Relaxed structures: ZrMnSi

In ZrMnSi, the spins of the Mn atoms were started parallel, alternating in sign from one plane of Mn to the next, or absent. Indices refer to the conventional cell of the ordered crystal (Pnma). The atoms, the lattice and the sizes of the moments relaxed in each state.

ZrMnSi (Pnma), spins ferromagnetic, relaxed in PBEsol (VASP):
{"group": "Pnma", "cell": {"a": 6.533, "b": 3.648, "c": 7.55}, "sites": [["Mn", "4c", 0.14, 0.25, 0.5659], ["Si", "4c", 0.2246, 0.75, 0.3797], ["Zr", "4c", 0.0247, 0.25, 0.1807]]}

ZrMnSi (Pnma), spins alternating (010) planes, relaxed in PBEsol (VASP):
{"group": "Pnma", "cell": {"a": 6.446, "b": 3.772, "c": 7.484}, "sites": [["Mn", "4c", 0.1483, 0.25, 0.436], ["Si", "4c", 0.2217, 0.75, 0.6204], ["Zr", "4c", 0.0203, 0.25, 0.8183]]}

ZrMnSi (Pnma), no spin, relaxed in PBEsol (VASP):
{"group": "Pnma", "cell": {"a": 6.409, "b": 4.028, "c": 6.859}, "sites": [["Mn", "4c", 0.1596, 0.25, 0.5606], ["Si", "4c", 0.2058, 0.75, 0.3939], ["Zr", "4c", 0.0119, 0.75, 0.8039]]}
